Relaxed structures: LiBaP

One point defect at a time was put into LiBaP: Li vacancy; P vacancy. The perfect cell has 54 atoms. Its lattice was held, and the atoms relaxed.

LiBaP (P-6m2), relaxed in r2SCAN:
{"group": "P-6m2", "cell": {"a": 4.417, "c": 4.515}, "sites": [["Ba", "1e", "2/3", "1/3", 0], ["Li", "1b", 0, 0, 0.5], ["P", "1d", "1/3", "2/3", 0.5]]}

LiBaP (P-6m2), relaxed in r2SCAN+D4:
{"group": "P-6m2", "cell": {"a": 4.404, "c": 4.5}, "sites": [["Ba", "1e", "2/3", "1/3", 0], ["Li", "1b", 0, 0, 0.5], ["P", "1d", "1/3", "2/3", 0.5]]}

A neutral Li vacancy in LiBaP (P-6m2), 54-atom cell, spin-polarized, relaxed in r2SCAN:
{"group": "R3m", "cell": {"a": 13.251, "c": 27.087}, "sites": [["Ba", "9b", 0.2155, 0.1077, 0.9201], ["Ba", "9b", 0.2157, 0.1079, 0.0796], ["Ba", "9b", 0.2207, 0.1104, 0.2487], ["Ba", "9b", 0.2209, 0.1105, 0.4176], ["Ba", "9b", 0.222, 0.444, 0.2494], ["Ba", "9b", 0.222, 0.111, 0.7512], ["Li", "3a", 0, 0, 0.166], ["Li", "3a", 0, 0, 0.3332], ["Li", "3a", 0, 0, 0.5008], ["Li", "3a", 0, 0, 0.6668], ["Li", "3a", 0, 0, 0.8333], ["Li", "18c", 0.0004, 0.3371, 0], ["Li", "18c", 0.0009, 0.3352, 0.5], ["P", "9b", 0.0967, 0.5483, 0.6665], ["P", "9b", 0.1103, 0.5551, 0.1678], ["P", "9b", 0.1104, 0.5552, 0.3335], ["P", "9b", 0.1106, 0.2213, 0.3333], ["P", "9b", 0.1109, 0.2218, 0.8332], ["P", "9b", 0.111, 0.2221, 0.1657]]}

A neutral Li vacancy in LiBaP (P-6m2), 54-atom cell, spin-polarized, relaxed in PBEsol:
{"group": "R3m", "cell": {"a": 13.095, "c": 26.609}, "sites": [["Ba", "9b", 0.2145, 0.1072, 0.9206], ["Ba", "9b", 0.2148, 0.1074, 0.0792], ["Ba", "9b", 0.221, 0.1105, 0.2491], ["Ba", "9b", 0.2211, 0.1106, 0.4172], ["Ba", "9b", 0.2219, 0.4438, 0.2494], ["Ba", "9b", 0.2222, 0.4443, 0.4177], ["Li", "3a", 0, 0, 0.1665], ["Li", "3a", 0, 0, 0.3333], ["Li", "3a", 0, 0, 0.5007], ["Li", "3a", 0, 0, 0.6667], ["Li", "3a", 0, 0, 0.833], ["Li", "18c", 0.0007, 0.3352, 0.5], ["Li", "18c", 0.0007, 0.3371, 0], ["P", "9b", 0.0983, 0.5491, 0.6666], ["P", "9b", 0.11, 0.555, 0.1679], ["P", "9b", 0.1103, 0.5552, 0.3334], ["P", "9b", 0.1106, 0.2213, 0.3333], ["P", "9b", 0.1108, 0.2216, 0.8329], ["P", "9b", 0.1111, 0.2222, 0.166]]}

A neutral Li vacancy in LiBaP (P-6m2), 54-atom cell, spin-polarized, relaxed in r2SCAN+D4:
{"group": "R3m", "cell": {"a": 13.211, "c": 27.001}, "sites": [["Ba", "9b", 0.2151, 0.1075, 0.9203], ["Ba", "9b", 0.2153, 0.1077, 0.0795], ["Ba", "9b", 0.2208, 0.1104, 0.2489], ["Ba", "9b", 0.2209, 0.1105, 0.4174], ["Ba", "9b", 0.222, 0.4439, 0.2495], ["Ba", "9b", 0.2222, 0.1111, 0.7511], ["Li", "3a", 0, 0, 0.1661], ["Li", "3a", 0, 0, 0.3332], ["Li", "3a", 0, 0, 0.5008], ["Li", "3a", 0, 0, 0.6668], ["Li", "3a", 0, 0, 0.8331], ["Li", "18c", 0.0005, 0.337, 0], ["Li", "18c", 0.0008, 0.3352, 0.5], ["P", "9b", 0.0973, 0.5487, 0.6665], ["P", "9b", 0.1102, 0.5551, 0.1678], ["P", "9b", 0.1104, 0.5552, 0.3335], ["P", "9b", 0.1106, 0.2213, 0.3333], ["P", "9b", 0.1109, 0.2218, 0.8331], ["P", "9b", 0.1111, 0.2221, 0.1658]]}

A neutral P vacancy in LiBaP (P-6m2), 54-atom cell, relaxed in r2SCAN:
{"group": "R3m", "cell": {"a": 13.251, "c": 27.087}, "sites": [["Ba", "9b", 0.1043, 0.5522, 0.5299], ["Ba", "9b", 0.1048, 0.5524, 0.3585], ["Ba", "9b", 0.1103, 0.2207, 0.5281], ["Ba", "9b", 0.1106, 0.2211, 0.3611], ["Ba", "9b", 0.1107, 0.2213, 0.1946], ["Ba", "9b", 0.1109, 0.2217, 0.0279], ["Li", "9b", 0.218, 0.436, 0.4445], ["Li", "9b", 0.2208, 0.1104, 0.9431], ["Li", "9b", 0.2211, 0.1105, 0.2786], ["Li", "9b", 0.2216, 0.4432, 0.2783], ["Li", "9b", 0.222, 0.4441, 0.1113], ["Li", "9b", 0.2222, 0.4443, 0.7776], ["P", "3a", 0, 0, 0.1104], ["P", "3a", 0, 0, 0.2777], ["P", "3a", 0, 0, 0.4452], ["P", "3a", 0, 0, 0.6139], ["P", "3a", 0, 0, 0.9413], ["P", "18c", 0.0005, 0.3335, 0.9445], ["P", "18c", 0.0006, 0.3326, 0.7778]]}

A neutral P vacancy in LiBaP (P-6m2), 54-atom cell, relaxed in PBEsol:
{"group": "R3m", "cell": {"a": 13.095, "c": 26.609}, "sites": [["Ba", "9b", 0.1036, 0.5518, 0.8635], ["Ba", "9b", 0.1042, 0.5521, 0.6915], ["Ba", "9b", 0.1107, 0.2214, 0.528], ["Ba", "9b", 0.1108, 0.2216, 0.3613], ["Ba", "9b", 0.1108, 0.2216, 0.861], ["Ba", "9b", 0.1111, 0.2221, 0.6947], ["Li", "9b", 0.2207, 0.1103, 0.6123], ["Li", "9b", 0.2208, 0.1104, 0.2763], ["Li", "9b", 0.2208, 0.4417, 0.7779], ["Li", "9b", 0.2218, 0.4436, 0.6114], ["Li", "9b", 0.2219, 0.4438, 0.4445], ["Li", "9b", 0.2222, 0.4443, 0.111], ["P", "3a", 0, 0, 0.2744], ["P", "3a", 0, 0, 0.4438], ["P", "3a", 0, 0, 0.6111], ["P", "3a", 0, 0, 0.7785], ["P", "3a", 0, 0, 0.9476], ["P", "18c", 0.0005, 0.3335, 0.2778], ["P", "18c", 0.0007, 0.3322, 0.1111]]}

A neutral P vacancy in LiBaP (P-6m2), 54-atom cell, relaxed in r2SCAN+D4:
{"group": "R3m", "cell": {"a": 13.211, "c": 27.001}, "sites": [["Ba", "9b", 0.1045, 0.5522, 0.8632], ["Ba", "9b", 0.1049, 0.5525, 0.6919], ["Ba", "9b", 0.1104, 0.2209, 0.8614], ["Ba", "9b", 0.1106, 0.2213, 0.6945], ["Ba", "9b", 0.1107, 0.2214, 0.5279], ["Ba", "9b", 0.1109, 0.2217, 0.3612], ["Li", "9b", 0.2184, 0.4369, 0.7778], ["Li", "9b", 0.2209, 0.1104, 0.2765], ["Li", "9b", 0.221, 0.1105, 0.612], ["Li", "9b", 0.2216, 0.4433, 0.6116], ["Li", "9b", 0.222, 0.4441, 0.4446], ["Li", "9b", 0.2222, 0.4444, 0.111], ["P", "3a", 0, 0, 0.2746], ["P", "3a", 0, 0, 0.4438], ["P", "3a", 0, 0, 0.611], ["P", "3a", 0, 0, 0.7785], ["P", "3a", 0, 0, 0.9474], ["P", "18c", 0.0005, 0.3335, 0.2778], ["P", "18c", 0.0006, 0.3325, 0.1111]]}
